Relaxed structures: In2AlN3

Biaxial strain was applied to In2AlN3 in the (0001) plane. Positive strain is tensile. Indices refer to the conventional cell of the ordered crystal (P-3m1). The atoms and the rest of the lattice relaxed, so that the only stress is the imposed one.

In2AlN3 (P-3m1), relaxed in SG4 (VASP):
{"group": "P-3m1", "cell": {"a": 3.143, "c": 7.784}, "sites": [["Al", "1a", 0, 0, 0], ["In", "2d", "1/3", "2/3", 0.6768], ["N", "1b", 0, 0, 0.5], ["N", "2d", "1/3", "2/3", 0.1403]]}

In2AlN3 (P-3m1), relaxed in SCAN (VASP):
{"group": "P-3m1", "cell": {"a": 3.144, "c": 7.803}, "sites": [["Al", "1a", 0, 0, 0], ["In", "2d", "1/3", "2/3", 0.6768], ["N", "1b", 0, 0, 0.5], ["N", "2d", "1/3", "2/3", 0.1405]]}

In2AlN3 (P-3m1), -0.8% biaxial strain in the (0001) plane, relaxed in r2SCAN (VASP):
{"group": "P-3m1", "cell": {"a": 3.125, "c": 7.834}, "sites": [["Al", "1a", 0, 0, 0], ["In", "2d", "1/3", "2/3", 0.6768], ["N", "1b", 0, 0, 0.5], ["N", "2d", "1/3", "2/3", 0.1404]]}

In2AlN3 (P-3m1), -0.8% biaxial strain in the (0001) plane, relaxed in PBEsol (Quantum ESPRESSO):
{"group": "P-3m1", "cell": {"a": 3.118, "c": 7.81}, "sites": [["Al", "1a", 0, 0, 0], ["In", "2d", "1/3", "2/3", 0.6765], ["N", "1b", 0, 0, 0.5], ["N", "2d", "1/3", "2/3", 0.141]]}

In2AlN3 (P-3m1), -0.8% biaxial strain in the (0001) plane, relaxed in SG4 (VASP):
{"group": "P-3m1", "cell": {"a": 3.118, "c": 7.813}, "sites": [["Al", "1a", 0, 0, 0], ["In", "2d", "1/3", "2/3", 0.6769], ["N", "1b", 0, 0, 0.5], ["N", "2d", "1/3", "2/3", 0.14]]}

In2AlN3 (P-3m1), -0.8% biaxial strain in the (0001) plane, relaxed in SCAN (VASP):
{"group": "P-3m1", "cell": {"a": 3.118, "c": 7.827}, "sites": [["Al", "1a", 0, 0, 0], ["In", "2d", "1/3", "2/3", 0.6769], ["N", "1b", 0, 0, 0.5], ["N", "2d", "1/3", "2/3", 0.1403]]}

In2AlN3 (P-3m1), -1.6% biaxial strain in the (0001) plane, relaxed in r2SCAN (VASP):
{"group": "P-3m1", "cell": {"a": 3.1, "c": 7.861}, "sites": [["Al", "1a", 0, 0, 0], ["In", "2d", "1/3", "2/3", 0.677], ["N", "1b", 0, 0, 0.5], ["N", "2d", "1/3", "2/3", 0.1401]]}

In2AlN3 (P-3m1), -1.6% biaxial strain in the (0001) plane, relaxed in PBEsol (Quantum ESPRESSO):
{"group": "P-3m1", "cell": {"a": 3.093, "c": 7.839}, "sites": [["Al", "1a", 0, 0, 0], ["In", "2d", "1/3", "2/3", 0.6767], ["N", "1b", 0, 0, 0.5], ["N", "2d", "1/3", "2/3", 0.1407]]}

In2AlN3 (P-3m1), -1.6% biaxial strain in the (0001) plane, relaxed in SG4 (VASP):
{"group": "P-3m1", "cell": {"a": 3.092, "c": 7.843}, "sites": [["Al", "1a", 0, 0, 0], ["In", "2d", "1/3", "2/3", 0.677], ["N", "1b", 0, 0, 0.5], ["N", "2d", "1/3", "2/3", 0.1398]]}

In2AlN3 (P-3m1), -1.6% biaxial strain in the (0001) plane, relaxed in SCAN (VASP):
{"group": "P-3m1", "cell": {"a": 3.093, "c": 7.851}, "sites": [["Al", "1a", 0, 0, 0], ["In", "2d", "1/3", "2/3", 0.677], ["N", "1b", 0, 0, 0.5], ["N", "2d", "1/3", "2/3", 0.14]]}

In2AlN3 (P-3m1), -2.4% biaxial strain in the (0001) plane, relaxed in r2SCAN (VASP):
{"group": "P-3m1", "cell": {"a": 3.075, "c": 7.889}, "sites": [["Al", "1a", 0, 0, 0], ["In", "2d", "1/3", "2/3", 0.6771], ["N", "1b", 0, 0, 0.5], ["N", "2d", "1/3", "2/3", 0.1399]]}

In2AlN3 (P-3m1), -2.4% biaxial strain in the (0001) plane, relaxed in PBEsol (Quantum ESPRESSO):
{"group": "P-3m1", "cell": {"a": 3.068, "c": 7.868}, "sites": [["Al", "1a", 0, 0, 0], ["In", "2d", "1/3", "2/3", 0.6768], ["N", "1b", 0, 0, 0.5], ["N", "2d", "1/3", "2/3", 0.1405]]}

In2AlN3 (P-3m1), -2.4% biaxial strain in the (0001) plane, relaxed in SG4 (VASP):
{"group": "P-3m1", "cell": {"a": 3.067, "c": 7.873}, "sites": [["Al", "1a", 0, 0, 0], ["In", "2d", "1/3", "2/3", 0.6772], ["N", "1b", 0, 0, 0.5], ["N", "2d", "1/3", "2/3", 0.1395]]}

In2AlN3 (P-3m1), -2.4% biaxial strain in the (0001) plane, relaxed in SCAN (VASP):
{"group": "P-3m1", "cell": {"a": 3.068, "c": 7.874}, "sites": [["Al", "1a", 0, 0, 0], ["In", "2d", "1/3", "2/3", 0.6772], ["N", "1b", 0, 0, 0.5], ["N", "2d", "1/3", "2/3", 0.1397]]}

In2AlN3 (P-3m1), -2.4% biaxial strain in the (0001) plane, other dimensions held, relaxed in r2SCAN (VASP):
{"group": "P-3m1", "cell": {"a": 3.075, "c": 7.807}, "sites": [["Al", "1a", 0, 0, 0], ["In", "2d", "1/3", "2/3", 0.6771], ["N", "1b", 0, 0, 0.5], ["N", "2d", "1/3", "2/3", 0.1399]]}

In2AlN3 (P-3m1), -2.4% biaxial strain in the (0001) plane, other dimensions held, relaxed in PBEsol (Quantum ESPRESSO):
{"group": "P-3m1", "cell": {"a": 3.068, "c": 7.782}, "sites": [["Al", "1a", 0, 0, 0], ["In", "2d", "1/3", "2/3", 0.6769], ["N", "1b", 0, 0, 0.5], ["N", "2d", "1/3", "2/3", 0.1405]]}

In2AlN3 (P-3m1), -2.4% biaxial strain in the (0001) plane, other dimensions held, relaxed in SG4 (VASP):
{"group": "P-3m1", "cell": {"a": 3.067, "c": 7.783}, "sites": [["Al", "1a", 0, 0, 0], ["In", "2d", "1/3", "2/3", 0.6772], ["N", "1b", 0, 0, 0.5], ["N", "2d", "1/3", "2/3", 0.1395]]}

In2AlN3 (P-3m1), -2.4% biaxial strain in the (0001) plane, other dimensions held, relaxed in SCAN (VASP):
{"group": "P-3m1", "cell": {"a": 3.068, "c": 7.803}, "sites": [["Al", "1a", 0, 0, 0], ["In", "2d", "1/3", "2/3", 0.6772], ["N", "1b", 0, 0, 0.5], ["N", "2d", "1/3", "2/3", 0.1397]]}
